Relaxed structures: CoNiAs

The crystal structure of CoNiAs was changed from P-62m to F-43m, P4/nmm or Pnma. The composition was held, and the atoms and the lattice relaxed within each structure's symmetry.

CoNiAs (P-62m), relaxed in r2SCAN (VASP):
{"group": "P-62m", "cell": {"a": 6.031, "c": 3.391}, "sites": [["As", "1a", 0, 0, 0], ["As", "2d", "1/3", "2/3", 0.5], ["Co", "3f", 0, 0.3919, 0], ["Ni", "3g", 0, 0.7391, 0.5]]}

CoNiAs (P-62m), relaxed in PBEsol (VASP):
{"group": "P-62m", "cell": {"a": 6.024, "c": 3.353}, "sites": [["As", "1a", 0, 0, 0], ["As", "2d", "1/3", "2/3", 0.5], ["Co", "3f", 0, 0.3932, 0], ["Ni", "3g", 0, 0.7386, 0.5]]}

CoNiAs (P-62m), relaxed in OFR2 (VASP):
{"group": "P-62m", "cell": {"a": 6.028, "c": 3.372}, "sites": [["As", "1a", 0, 0, 0], ["As", "2d", "1/3", "2/3", 0.5], ["Co", "3f", 0, 0.3916, 0], ["Ni", "3g", 0, 0.7382, 0.5]]}

CoNiAs (F-43m), relaxed in PBEsol (VASP):
{"group": "F-43m", "cell": {"a": 5.352}, "sites": [["As", "4c", 0.25, 0.25, 0.25], ["Co", "4a", 0, 0, 0], ["Ni", "4b", 0, 0, 0.5]]}

CoNiAs (F-43m), relaxed in OFR2 (VASP):
{"group": "F-43m", "cell": {"a": 5.357}, "sites": [["As", "4c", 0.25, 0.25, 0.25], ["Co", "4a", 0, 0, 0], ["Ni", "4b", 0, 0, 0.5]]}

CoNiAs (P4/nmm), unstable to distortion according to a learned potential, relaxed in OFR2 (VASP):
{"group": "P4/nmm", "origin": 2, "cell": {"a": 3.562, "c": 5.709}, "sites": [["As", "2c", 0.25, 0.25, 0.258], ["Co", "2a", 0.25, 0.75, 0], ["Ni", "2c", 0.25, 0.25, 0.6552]]}

CoNiAs (Pnma), relaxed in OFR2 (VASP):
{"group": "Pnma", "cell": {"a": 6.034, "b": 3.486, "c": 6.79}, "sites": [["As", "4c", 0.2415, 0.75, 0.1264], ["Co", "4c", 0.1363, 0.25, 0.933], ["Ni", "4c", 0.0362, 0.25, 0.3397]]}
